Ge3ZnS3Se (R3m)

Ge3ZnS3Se was built from Pb3SnS3Se (R3m; itself made from Pb4S3Se by substitution) by replacing Sn by Zn, then replacing Pb by Ge.

How was it computed?
We optimised the atoms and lattice with plane-wave PBEsol in VASP, keeping the symmetry. We then ran the hybrid HSE06 (VASP) on the result. For comparison we relaxed it with the machine-learned potential PET-OMat-S.

Computing times, on virtual CPUs of a shared Intel Xeon server
Method | k-points | One run
PBEsol (VASP) | 11×11×11 | 5.5 min on 2 CPUs
r2SCAN (VASP) | 11×11×11 | 6.9 min on 8 CPUs
HSE06 (VASP) | 6×6×6 | 80 min on 16 CPUs
PET-OMat-S | n/a | under 1 s on 1 CPU
One run is the wall time to compute the 8-atom cell from scratch, at fixed geometry with those k-points, plus any analysis of its bands, orbitals and charges, which differs between methods.

A machine-learned potential finds that this structure, once disturbed, distorts and gains at least 50 meV per atom. The formation energy's elemental references include the S8 molecule.

Where are the atoms?
The crystal is trigonal (R3m). Its primitive cell in fractional coordinates:
a, b, c = 3.779, 3.779, 12.381 Å; α, β, γ = 90°, 98.78°, 120°
S 0.5108 0.7554 0.2662
S 0.9917 0.4958 0.4875
S 0.4933 0.2466 0.7399
Se 0.002 0.001 0.0029
Zn 0.2529 0.1264 0.3794
Ge 0.7446 0.8723 0.6169
Ge 0.2448 0.6224 0.8671
Ge 0.7601 0.38 0.1401

Zn has 6 S at 2.55 to 2.58 Å.

What does the calculation predict?
Method | Band gap (eV) | Formation energy (eV/atom) | Volume per atom (Å³)
PBEsol | 0.00 | −0.312 | 18.84
HSE06 | 0.20 | n/a | n/a
PET-OMat-S | n/a | −0.296 | 22.18

It has no band gap in PBEsol.

What is known of its stability?
At 0 K, PET-OMat-S finds it unstable against strain.